Relaxed structures: MgBe5S2Te4

A uniaxial stress strained MgBe5S2Te4 along [0001]. Positive strain is tensile. Indices refer to the conventional cell of the ordered crystal (P3m1). The atoms and the rest of the lattice relaxed, so that the only stress is the imposed one.

MgBe5S2Te4 (P3m1), relaxed in HSE06 (our DFT code):
{"group": "P3m1", "cell": {"a": 3.888, "c": 19.374}, "sites": [["Be", "1a", 0, 0, 0.8135], ["Be", "1b", "1/3", "2/3", 0.5375], ["Be", "1b", "1/3", "2/3", 0.9827], ["Be", "1c", "2/3", "1/3", 0.1512], ["Be", "1c", "2/3", "1/3", 0.6761], ["Mg", "1a", 0, 0, 0.3478], ["S", "1b", "1/3", "2/3", 0.6448], ["S", "1c", "2/3", "1/3", 0.7833], ["Te", "1a", 0, 0, 0.4912], ["Te", "1a", 0, 0, 0.9387], ["Te", "1b", "1/3", "2/3", 0.1077], ["Te", "1c", "2/3", "1/3", 0.2755]]}

MgBe5S2Te4 (P3m1), relaxed in PBEsol+D3(BJ) (VASP):
{"group": "P3m1", "cell": {"a": 3.823, "c": 19.151}, "sites": [["Be", "1a", 0, 0, 0.8126], ["Be", "1b", "1/3", "2/3", 0.5384], ["Be", "1b", "1/3", "2/3", 0.9825], ["Be", "1c", "2/3", "1/3", 0.1509], ["Be", "1c", "2/3", "1/3", 0.6759], ["Mg", "1a", 0, 0, 0.3488], ["S", "1b", "1/3", "2/3", 0.6459], ["S", "1c", "2/3", "1/3", 0.7838], ["Te", "1a", 0, 0, 0.4917], ["Te", "1a", 0, 0, 0.9381], ["Te", "1b", "1/3", "2/3", 0.107], ["Te", "1c", "2/3", "1/3", 0.2745]]}

MgBe5S2Te4 (P3m1), relaxed in r2SCAN+SOC (our DFT code):
{"group": "P3m1", "cell": {"a": 3.907, "c": 19.426}, "sites": [["Be", "1a", 0, 0, 0.8134], ["Be", "1b", "1/3", "2/3", 0.5373], ["Be", "1b", "1/3", "2/3", 0.9828], ["Be", "1c", "2/3", "1/3", 0.1517], ["Be", "1c", "2/3", "1/3", 0.676], ["Mg", "1a", 0, 0, 0.3477], ["S", "1b", "1/3", "2/3", 0.6445], ["S", "1c", "2/3", "1/3", 0.7831], ["Te", "1a", 0, 0, 0.4907], ["Te", "1a", 0, 0, 0.9387], ["Te", "1b", "1/3", "2/3", 0.108], ["Te", "1c", "2/3", "1/3", 0.2761]]}

MgBe5S2Te4 (P3m1), relaxed in TPSSh (VASP):
{"group": "P3m1", "cell": {"a": 3.902, "c": 19.467}, "sites": [["Be", "1a", 0, 0, 0.8133], ["Be", "1b", "1/3", "2/3", 0.5375], ["Be", "1b", "1/3", "2/3", 0.9828], ["Be", "1c", "2/3", "1/3", 0.1514], ["Be", "1c", "2/3", "1/3", 0.6759], ["Mg", "1a", 0, 0, 0.3479], ["S", "1b", "1/3", "2/3", 0.6448], ["S", "1c", "2/3", "1/3", 0.7832], ["Te", "1a", 0, 0, 0.4911], ["Te", "1a", 0, 0, 0.9386], ["Te", "1b", "1/3", "2/3", 0.1077], ["Te", "1c", "2/3", "1/3", 0.2757]]}

MgBe5S2Te4 (P3m1), -3% uniaxial strain along [0001], relaxed in HSE06 (our DFT code):
{"group": "P3m1", "cell": {"a": 3.914, "c": 18.792}, "sites": [["Be", "1a", 0, 0, 0.8126], ["Be", "1b", "1/3", "2/3", 0.5366], ["Be", "1b", "1/3", "2/3", 0.9817], ["Be", "1c", "2/3", "1/3", 0.1503], ["Be", "1c", "2/3", "1/3", 0.6754], ["Mg", "1a", 0, 0, 0.3475], ["S", "1b", "1/3", "2/3", 0.6457], ["S", "1c", "2/3", "1/3", 0.7843], ["Te", "1a", 0, 0, 0.4918], ["Te", "1a", 0, 0, 0.9394], ["Te", "1b", "1/3", "2/3", 0.1084], ["Te", "1c", "2/3", "1/3", 0.2764]]}

MgBe5S2Te4 (P3m1), -3% uniaxial strain along [0001], relaxed in PBEsol (our DFT code):
{"group": "P3m1", "cell": {"a": 3.894, "c": 18.742}, "sites": [["Be", "1a", 0, 0, 0.812], ["Be", "1b", "1/3", "2/3", 0.5373], ["Be", "1b", "1/3", "2/3", 0.9813], ["Be", "1c", "2/3", "1/3", 0.1499], ["Be", "1c", "2/3", "1/3", 0.6753], ["Mg", "1a", 0, 0, 0.348], ["S", "1b", "1/3", "2/3", 0.6465], ["S", "1c", "2/3", "1/3", 0.7846], ["Te", "1a", 0, 0, 0.4925], ["Te", "1a", 0, 0, 0.939], ["Te", "1b", "1/3", "2/3", 0.108], ["Te", "1c", "2/3", "1/3", 0.2757]]}

MgBe5S2Te4 (P3m1), -3% uniaxial strain along [0001], relaxed in r2SCAN (our DFT code):
{"group": "P3m1", "cell": {"a": 3.933, "c": 18.842}, "sites": [["Be", "1a", 0, 0, 0.8126], ["Be", "1b", "1/3", "2/3", 0.5363], ["Be", "1b", "1/3", "2/3", 0.9818], ["Be", "1c", "2/3", "1/3", 0.1508], ["Be", "1c", "2/3", "1/3", 0.6754], ["Mg", "1a", 0, 0, 0.3473], ["S", "1b", "1/3", "2/3", 0.6454], ["S", "1c", "2/3", "1/3", 0.7841], ["Te", "1a", 0, 0, 0.4913], ["Te", "1a", 0, 0, 0.9394], ["Te", "1b", "1/3", "2/3", 0.1087], ["Te", "1c", "2/3", "1/3", 0.277]]}

MgBe5S2Te4 (P3m1), -3% uniaxial strain along [0001], relaxed in PBEsol+D3(BJ) (VASP):
{"group": "P3m1", "cell": {"a": 3.85, "c": 18.575}, "sites": [["Be", "1a", 0, 0, 0.8115], ["Be", "1b", "1/3", "2/3", 0.5376], ["Be", "1b", "1/3", "2/3", 0.9812], ["Be", "1c", "2/3", "1/3", 0.1497], ["Be", "1c", "2/3", "1/3", 0.6751], ["Mg", "1a", 0, 0, 0.3485], ["S", "1b", "1/3", "2/3", 0.6471], ["S", "1c", "2/3", "1/3", 0.7848], ["Te", "1a", 0, 0, 0.4926], ["Te", "1a", 0, 0, 0.9387], ["Te", "1b", "1/3", "2/3", 0.1078], ["Te", "1c", "2/3", "1/3", 0.2754]]}

MgBe5S2Te4 (P3m1), -3% uniaxial strain along [0001], relaxed in r2SCAN+SOC (our DFT code):
{"group": "P3m1", "cell": {"a": 3.933, "c": 18.844}, "sites": [["Be", "1a", 0, 0, 0.8126], ["Be", "1b", "1/3", "2/3", 0.5363], ["Be", "1b", "1/3", "2/3", 0.9818], ["Be", "1c", "2/3", "1/3", 0.1508], ["Be", "1c", "2/3", "1/3", 0.6754], ["Mg", "1a", 0, 0, 0.3473], ["S", "1b", "1/3", "2/3", 0.6454], ["S", "1c", "2/3", "1/3", 0.7841], ["Te", "1a", 0, 0, 0.4913], ["Te", "1a", 0, 0, 0.9394], ["Te", "1b", "1/3", "2/3", 0.1087], ["Te", "1c", "2/3", "1/3", 0.277]]}

MgBe5S2Te4 (P3m1), -3% uniaxial strain along [0001], relaxed in TPSSh (VASP):
{"group": "P3m1", "cell": {"a": 3.928, "c": 18.882}, "sites": [["Be", "1a", 0, 0, 0.8124], ["Be", "1b", "1/3", "2/3", 0.5366], ["Be", "1b", "1/3", "2/3", 0.9818], ["Be", "1c", "2/3", "1/3", 0.1505], ["Be", "1c", "2/3", "1/3", 0.6752], ["Mg", "1a", 0, 0, 0.3476], ["S", "1b", "1/3", "2/3", 0.6457], ["S", "1c", "2/3", "1/3", 0.7841], ["Te", "1a", 0, 0, 0.4917], ["Te", "1a", 0, 0, 0.9393], ["Te", "1b", "1/3", "2/3", 0.1085], ["Te", "1c", "2/3", "1/3", 0.2765]]}

MgBe5S2Te4 (P3m1), -1.5% uniaxial strain along [0001], relaxed in HSE06 (our DFT code):
{"group": "P3m1", "cell": {"a": 3.901, "c": 19.083}, "sites": [["Be", "1a", 0, 0, 0.8131], ["Be", "1b", "1/3", "2/3", 0.5371], ["Be", "1b", "1/3", "2/3", 0.9823], ["Be", "1c", "2/3", "1/3", 0.1508], ["Be", "1c", "2/3", "1/3", 0.6757], ["Mg", "1a", 0, 0, 0.3477], ["S", "1b", "1/3", "2/3", 0.6452], ["S", "1c", "2/3", "1/3", 0.7838], ["Te", "1a", 0, 0, 0.4914], ["Te", "1a", 0, 0, 0.939], ["Te", "1b", "1/3", "2/3", 0.108], ["Te", "1c", "2/3", "1/3", 0.2759]]}

MgBe5S2Te4 (P3m1), -1.5% uniaxial strain along [0001], relaxed in PBEsol (our DFT code):
{"group": "P3m1", "cell": {"a": 3.88, "c": 19.032}, "sites": [["Be", "1a", 0, 0, 0.8125], ["Be", "1b", "1/3", "2/3", 0.5378], ["Be", "1b", "1/3", "2/3", 0.9819], ["Be", "1c", "2/3", "1/3", 0.1504], ["Be", "1c", "2/3", "1/3", 0.6757], ["Mg", "1a", 0, 0, 0.3482], ["S", "1b", "1/3", "2/3", 0.646], ["S", "1c", "2/3", "1/3", 0.784], ["Te", "1a", 0, 0, 0.4921], ["Te", "1a", 0, 0, 0.9386], ["Te", "1b", "1/3", "2/3", 0.1076], ["Te", "1c", "2/3", "1/3", 0.2752]]}

MgBe5S2Te4 (P3m1), -1.5% uniaxial strain along [0001], relaxed in r2SCAN (our DFT code):
{"group": "P3m1", "cell": {"a": 3.92, "c": 19.134}, "sites": [["Be", "1a", 0, 0, 0.813], ["Be", "1b", "1/3", "2/3", 0.5368], ["Be", "1b", "1/3", "2/3", 0.9824], ["Be", "1c", "2/3", "1/3", 0.1513], ["Be", "1c", "2/3", "1/3", 0.6757], ["Mg", "1a", 0, 0, 0.3475], ["S", "1b", "1/3", "2/3", 0.6449], ["S", "1c", "2/3", "1/3", 0.7836], ["Te", "1a", 0, 0, 0.4909], ["Te", "1a", 0, 0, 0.939], ["Te", "1b", "1/3", "2/3", 0.1083], ["Te", "1c", "2/3", "1/3", 0.2766]]}

MgBe5S2Te4 (P3m1), -1.5% uniaxial strain along [0001], relaxed in PBEsol+D3(BJ) (VASP):
{"group": "P3m1", "cell": {"a": 3.836, "c": 18.862}, "sites": [["Be", "1a", 0, 0, 0.8121], ["Be", "1b", "1/3", "2/3", 0.538], ["Be", "1b", "1/3", "2/3", 0.9819], ["Be", "1c", "2/3", "1/3", 0.1503], ["Be", "1c", "2/3", "1/3", 0.6755], ["Mg", "1a", 0, 0, 0.3487], ["S", "1b", "1/3", "2/3", 0.6465], ["S", "1c", "2/3", "1/3", 0.7843], ["Te", "1a", 0, 0, 0.4921], ["Te", "1a", 0, 0, 0.9384], ["Te", "1b", "1/3", "2/3", 0.1074], ["Te", "1c", "2/3", "1/3", 0.2749]]}

MgBe5S2Te4 (P3m1), -1.5% uniaxial strain along [0001], relaxed in r2SCAN+SOC (our DFT code):
{"group": "P3m1", "cell": {"a": 3.919, "c": 19.135}, "sites": [["Be", "1a", 0, 0, 0.813], ["Be", "1b", "1/3", "2/3", 0.5368], ["Be", "1b", "1/3", "2/3", 0.9823], ["Be", "1c", "2/3", "1/3", 0.1513], ["Be", "1c", "2/3", "1/3", 0.6757], ["Mg", "1a", 0, 0, 0.3475], ["S", "1b", "1/3", "2/3", 0.6449], ["S", "1c", "2/3", "1/3", 0.7836], ["Te", "1a", 0, 0, 0.491], ["Te", "1a", 0, 0, 0.939], ["Te", "1b", "1/3", "2/3", 0.1083], ["Te", "1c", "2/3", "1/3", 0.2765]]}

MgBe5S2Te4 (P3m1), -1.5% uniaxial strain along [0001], relaxed in TPSSh (VASP):
{"group": "P3m1", "cell": {"a": 3.914, "c": 19.174}, "sites": [["Be", "1a", 0, 0, 0.8129], ["Be", "1b", "1/3", "2/3", 0.5371], ["Be", "1b", "1/3", "2/3", 0.9824], ["Be", "1c", "2/3", "1/3", 0.151], ["Be", "1c", "2/3", "1/3", 0.6756], ["Mg", "1a", 0, 0, 0.3478], ["S", "1b", "1/3", "2/3", 0.6452], ["S", "1c", "2/3", "1/3", 0.7836], ["Te", "1a", 0, 0, 0.4913], ["Te", "1a", 0, 0, 0.9389], ["Te", "1b", "1/3", "2/3", 0.1081], ["Te", "1c", "2/3", "1/3", 0.2761]]}

MgBe5S2Te4 (P3m1), +1.5% uniaxial strain along [0001], relaxed in HSE06 (our DFT code):
{"group": "P3m1", "cell": {"a": 3.877, "c": 19.664}, "sites": [["Be", "1a", 0, 0, 0.8138], ["Be", "1b", "1/3", "2/3", 0.538], ["Be", "1b", "1/3", "2/3", 0.9831], ["Be", "1c", "2/3", "1/3", 0.1516], ["Be", "1c", "2/3", "1/3", 0.6763], ["Mg", "1a", 0, 0, 0.3478], ["S", "1b", "1/3", "2/3", 0.6445], ["S", "1c", "2/3", "1/3", 0.7829], ["Te", "1a", 0, 0, 0.491], ["Te", "1a", 0, 0, 0.9384], ["Te", "1b", "1/3", "2/3", 0.1074], ["Te", "1c", "2/3", "1/3", 0.2752]]}

MgBe5S2Te4 (P3m1), +1.5% uniaxial strain along [0001], relaxed in PBEsol (our DFT code):
{"group": "P3m1", "cell": {"a": 3.856, "c": 19.612}, "sites": [["Be", "1a", 0, 0, 0.8134], ["Be", "1b", "1/3", "2/3", 0.5386], ["Be", "1b", "1/3", "2/3", 0.9829], ["Be", "1c", "2/3", "1/3", 0.1513], ["Be", "1c", "2/3", "1/3", 0.6764], ["Mg", "1a", 0, 0, 0.3483], ["S", "1b", "1/3", "2/3", 0.6451], ["S", "1c", "2/3", "1/3", 0.7831], ["Te", "1a", 0, 0, 0.4916], ["Te", "1a", 0, 0, 0.938], ["Te", "1b", "1/3", "2/3", 0.1069], ["Te", "1c", "2/3", "1/3", 0.2745]]}

MgBe5S2Te4 (P3m1), +1.5% uniaxial strain along [0001], relaxed in r2SCAN (our DFT code):
{"group": "P3m1", "cell": {"a": 3.896, "c": 19.716}, "sites": [["Be", "1a", 0, 0, 0.8137], ["Be", "1b", "1/3", "2/3", 0.5377], ["Be", "1b", "1/3", "2/3", 0.9832], ["Be", "1c", "2/3", "1/3", 0.152], ["Be", "1c", "2/3", "1/3", 0.6763], ["Mg", "1a", 0, 0, 0.3478], ["S", "1b", "1/3", "2/3", 0.6442], ["S", "1c", "2/3", "1/3", 0.7827], ["Te", "1a", 0, 0, 0.4905], ["Te", "1a", 0, 0, 0.9384], ["Te", "1b", "1/3", "2/3", 0.1077], ["Te", "1c", "2/3", "1/3", 0.2759]]}

MgBe5S2Te4 (P3m1), +1.5% uniaxial strain along [0001], relaxed in PBEsol+D3(BJ) (VASP):
{"group": "P3m1", "cell": {"a": 3.811, "c": 19.437}, "sites": [["Be", "1a", 0, 0, 0.8131], ["Be", "1b", "1/3", "2/3", 0.5388], ["Be", "1b", "1/3", "2/3", 0.983], ["Be", "1c", "2/3", "1/3", 0.1513], ["Be", "1c", "2/3", "1/3", 0.6762], ["Mg", "1a", 0, 0, 0.3488], ["S", "1b", "1/3", "2/3", 0.6455], ["S", "1c", "2/3", "1/3", 0.7833], ["Te", "1a", 0, 0, 0.4913], ["Te", "1a", 0, 0, 0.9378], ["Te", "1b", "1/3", "2/3", 0.1067], ["Te", "1c", "2/3", "1/3", 0.2742]]}

MgBe5S2Te4 (P3m1), +1.5% uniaxial strain along [0001], relaxed in r2SCAN+SOC (our DFT code):
{"group": "P3m1", "cell": {"a": 3.896, "c": 19.718}, "sites": [["Be", "1a", 0, 0, 0.8137], ["Be", "1b", "1/3", "2/3", 0.5377], ["Be", "1b", "1/3", "2/3", 0.9832], ["Be", "1c", "2/3", "1/3", 0.152], ["Be", "1c", "2/3", "1/3", 0.6763], ["Mg", "1a", 0, 0, 0.3478], ["S", "1b", "1/3", "2/3", 0.6442], ["S", "1c", "2/3", "1/3", 0.7827], ["Te", "1a", 0, 0, 0.4906], ["Te", "1a", 0, 0, 0.9384], ["Te", "1b", "1/3", "2/3", 0.1077], ["Te", "1c", "2/3", "1/3", 0.2758]]}

MgBe5S2Te4 (P3m1), +1.5% uniaxial strain along [0001], relaxed in TPSSh (VASP):
{"group": "P3m1", "cell": {"a": 3.891, "c": 19.758}, "sites": [["Be", "1a", 0, 0, 0.8137], ["Be", "1b", "1/3", "2/3", 0.538], ["Be", "1b", "1/3", "2/3", 0.9832], ["Be", "1c", "2/3", "1/3", 0.1518], ["Be", "1c", "2/3", "1/3", 0.6762], ["Mg", "1a", 0, 0, 0.348], ["S", "1b", "1/3", "2/3", 0.6444], ["S", "1c", "2/3", "1/3", 0.7828], ["Te", "1a", 0, 0, 0.4909], ["Te", "1a", 0, 0, 0.9383], ["Te", "1b", "1/3", "2/3", 0.1074], ["Te", "1c", "2/3", "1/3", 0.2753]]}

MgBe5S2Te4 (P3m1), +3% uniaxial strain along [0001], relaxed in HSE06 (our DFT code):
{"group": "P3m1", "cell": {"a": 3.867, "c": 19.954}, "sites": [["Be", "1a", 0, 0, 0.814], ["Be", "1b", "1/3", "2/3", 0.5384], ["Be", "1b", "1/3", "2/3", 0.9834], ["Be", "1c", "2/3", "1/3", 0.1518], ["Be", "1c", "2/3", "1/3", 0.6766], ["Mg", "1a", 0, 0, 0.3478], ["S", "1b", "1/3", "2/3", 0.6442], ["S", "1c", "2/3", "1/3", 0.7826], ["Te", "1a", 0, 0, 0.491], ["Te", "1a", 0, 0, 0.9382], ["Te", "1b", "1/3", "2/3", 0.1071], ["Te", "1c", "2/3", "1/3", 0.2749]]}

MgBe5S2Te4 (P3m1), +3% uniaxial strain along [0001], relaxed in PBEsol (our DFT code):
{"group": "P3m1", "cell": {"a": 3.846, "c": 19.902}, "sites": [["Be", "1a", 0, 0, 0.8137], ["Be", "1b", "1/3", "2/3", 0.5391], ["Be", "1b", "1/3", "2/3", 0.9833], ["Be", "1c", "2/3", "1/3", 0.1516], ["Be", "1c", "2/3", "1/3", 0.6766], ["Mg", "1a", 0, 0, 0.3481], ["S", "1b", "1/3", "2/3", 0.6448], ["S", "1c", "2/3", "1/3", 0.7827], ["Te", "1a", 0, 0, 0.4915], ["Te", "1a", 0, 0, 0.9377], ["Te", "1b", "1/3", "2/3", 0.1066], ["Te", "1c", "2/3", "1/3", 0.2741]]}

MgBe5S2Te4 (P3m1), +3% uniaxial strain along [0001], relaxed in r2SCAN (our DFT code):
{"group": "P3m1", "cell": {"a": 3.886, "c": 20.008}, "sites": [["Be", "1a", 0, 0, 0.8139], ["Be", "1b", "1/3", "2/3", 0.5381], ["Be", "1b", "1/3", "2/3", 0.9834], ["Be", "1c", "2/3", "1/3", 0.1522], ["Be", "1c", "2/3", "1/3", 0.6765], ["Mg", "1a", 0, 0, 0.3478], ["S", "1b", "1/3", "2/3", 0.644], ["S", "1c", "2/3", "1/3", 0.7823], ["Te", "1a", 0, 0, 0.4905], ["Te", "1a", 0, 0, 0.9381], ["Te", "1b", "1/3", "2/3", 0.1074], ["Te", "1c", "2/3", "1/3", 0.2756]]}

MgBe5S2Te4 (P3m1), +3% uniaxial strain along [0001], relaxed in PBEsol+D3(BJ) (VASP):
{"group": "P3m1", "cell": {"a": 3.801, "c": 19.724}, "sites": [["Be", "1a", 0, 0, 0.8134], ["Be", "1b", "1/3", "2/3", 0.5392], ["Be", "1b", "1/3", "2/3", 0.9835], ["Be", "1c", "2/3", "1/3", 0.1518], ["Be", "1c", "2/3", "1/3", 0.6765], ["Mg", "1a", 0, 0, 0.3487], ["S", "1b", "1/3", "2/3", 0.6451], ["S", "1c", "2/3", "1/3", 0.7829], ["Te", "1a", 0, 0, 0.4911], ["Te", "1a", 0, 0, 0.9375], ["Te", "1b", "1/3", "2/3", 0.1065], ["Te", "1c", "2/3", "1/3", 0.2739]]}

MgBe5S2Te4 (P3m1), +3% uniaxial strain along [0001], relaxed in r2SCAN+SOC (our DFT code):
{"group": "P3m1", "cell": {"a": 3.886, "c": 20.01}, "sites": [["Be", "1a", 0, 0, 0.8139], ["Be", "1b", "1/3", "2/3", 0.5382], ["Be", "1b", "1/3", "2/3", 0.9834], ["Be", "1c", "2/3", "1/3", 0.1522], ["Be", "1c", "2/3", "1/3", 0.6765], ["Mg", "1a", 0, 0, 0.3478], ["S", "1b", "1/3", "2/3", 0.644], ["S", "1c", "2/3", "1/3", 0.7823], ["Te", "1a", 0, 0, 0.4906], ["Te", "1a", 0, 0, 0.9381], ["Te", "1b", "1/3", "2/3", 0.1074], ["Te", "1c", "2/3", "1/3", 0.2755]]}

MgBe5S2Te4 (P3m1), +3% uniaxial strain along [0001], relaxed in TPSSh (VASP):
{"group": "P3m1", "cell": {"a": 3.88, "c": 20.05}, "sites": [["Be", "1a", 0, 0, 0.8139], ["Be", "1b", "1/3", "2/3", 0.5384], ["Be", "1b", "1/3", "2/3", 0.9835], ["Be", "1c", "2/3", "1/3", 0.1521], ["Be", "1c", "2/3", "1/3", 0.6764], ["Mg", "1a", 0, 0, 0.3479], ["S", "1b", "1/3", "2/3", 0.6442], ["S", "1c", "2/3", "1/3", 0.7824], ["Te", "1a", 0, 0, 0.4909], ["Te", "1a", 0, 0, 0.9381], ["Te", "1b", "1/3", "2/3", 0.1072], ["Te", "1c", "2/3", "1/3", 0.275]]}

MgBe5S2Te4 (P3m1), +3% uniaxial strain along [0001], other dimensions held, relaxed in HSE06 (our DFT code):
{"group": "P3m1", "cell": {"a": 3.888, "c": 19.954}, "sites": [["Be", "1a", 0, 0, 0.814], ["Be", "1b", "1/3", "2/3", 0.5383], ["Be", "1b", "1/3", "2/3", 0.9833], ["Be", "1c", "2/3", "1/3", 0.1517], ["Be", "1c", "2/3", "1/3", 0.6766], ["Mg", "1a", 0, 0, 0.3475], ["S", "1b", "1/3", "2/3", 0.6442], ["S", "1c", "2/3", "1/3", 0.7826], ["Te", "1a", 0, 0, 0.4911], ["Te", "1a", 0, 0, 0.9383], ["Te", "1b", "1/3", "2/3", 0.1073], ["Te", "1c", "2/3", "1/3", 0.2751]]}

MgBe5S2Te4 (P3m1), +3% uniaxial strain along [0001], other dimensions held, relaxed in PBEsol (our DFT code):
{"group": "P3m1", "cell": {"a": 3.867, "c": 19.902}, "sites": [["Be", "1a", 0, 0, 0.8137], ["Be", "1b", "1/3", "2/3", 0.539], ["Be", "1b", "1/3", "2/3", 0.9831], ["Be", "1c", "2/3", "1/3", 0.1514], ["Be", "1c", "2/3", "1/3", 0.6766], ["Mg", "1a", 0, 0, 0.348], ["S", "1b", "1/3", "2/3", 0.6448], ["S", "1c", "2/3", "1/3", 0.7828], ["Te", "1a", 0, 0, 0.4916], ["Te", "1a", 0, 0, 0.9379], ["Te", "1b", "1/3", "2/3", 0.1068], ["Te", "1c", "2/3", "1/3", 0.2743]]}

MgBe5S2Te4 (P3m1), +3% uniaxial strain along [0001], other dimensions held, relaxed in r2SCAN (our DFT code):
{"group": "P3m1", "cell": {"a": 3.907, "c": 20.008}, "sites": [["Be", "1a", 0, 0, 0.8139], ["Be", "1b", "1/3", "2/3", 0.538], ["Be", "1b", "1/3", "2/3", 0.9833], ["Be", "1c", "2/3", "1/3", 0.1522], ["Be", "1c", "2/3", "1/3", 0.6765], ["Mg", "1a", 0, 0, 0.3475], ["S", "1b", "1/3", "2/3", 0.6439], ["S", "1c", "2/3", "1/3", 0.7823], ["Te", "1a", 0, 0, 0.4906], ["Te", "1a", 0, 0, 0.9383], ["Te", "1b", "1/3", "2/3", 0.1076], ["Te", "1c", "2/3", "1/3", 0.2758]]}

MgBe5S2Te4 (P3m1), +3% uniaxial strain along [0001], other dimensions held, relaxed in PBEsol+D3(BJ) (VASP):
{"group": "P3m1", "cell": {"a": 3.823, "c": 19.724}, "sites": [["Be", "1a", 0, 0, 0.8134], ["Be", "1b", "1/3", "2/3", 0.539], ["Be", "1b", "1/3", "2/3", 0.9833], ["Be", "1c", "2/3", "1/3", 0.1516], ["Be", "1c", "2/3", "1/3", 0.6764], ["Mg", "1a", 0, 0, 0.3485], ["S", "1b", "1/3", "2/3", 0.645], ["S", "1c", "2/3", "1/3", 0.783], ["Te", "1a", 0, 0, 0.4912], ["Te", "1a", 0, 0, 0.9377], ["Te", "1b", "1/3", "2/3", 0.1067], ["Te", "1c", "2/3", "1/3", 0.2741]]}

MgBe5S2Te4 (P3m1), +3% uniaxial strain along [0001], other dimensions held, relaxed in r2SCAN+SOC (our DFT code):
{"group": "P3m1", "cell": {"a": 3.907, "c": 20.01}, "sites": [["Be", "1a", 0, 0, 0.8139], ["Be", "1b", "1/3", "2/3", 0.5381], ["Be", "1b", "1/3", "2/3", 0.9833], ["Be", "1c", "2/3", "1/3", 0.1522], ["Be", "1c", "2/3", "1/3", 0.6765], ["Mg", "1a", 0, 0, 0.3475], ["S", "1b", "1/3", "2/3", 0.644], ["S", "1c", "2/3", "1/3", 0.7824], ["Te", "1a", 0, 0, 0.4907], ["Te", "1a", 0, 0, 0.9383], ["Te", "1b", "1/3", "2/3", 0.1076], ["Te", "1c", "2/3", "1/3", 0.2757]]}

MgBe5S2Te4 (P3m1), +3% uniaxial strain along [0001], other dimensions held, relaxed in TPSSh (VASP):
{"group": "P3m1", "cell": {"a": 3.902, "c": 20.05}, "sites": [["Be", "1a", 0, 0, 0.8139], ["Be", "1b", "1/3", "2/3", 0.5383], ["Be", "1b", "1/3", "2/3", 0.9834], ["Be", "1c", "2/3", "1/3", 0.152], ["Be", "1c", "2/3", "1/3", 0.6764], ["Mg", "1a", 0, 0, 0.3477], ["S", "1b", "1/3", "2/3", 0.6441], ["S", "1c", "2/3", "1/3", 0.7825], ["Te", "1a", 0, 0, 0.4909], ["Te", "1a", 0, 0, 0.9382], ["Te", "1b", "1/3", "2/3", 0.1073], ["Te", "1c", "2/3", "1/3", 0.2752]]}
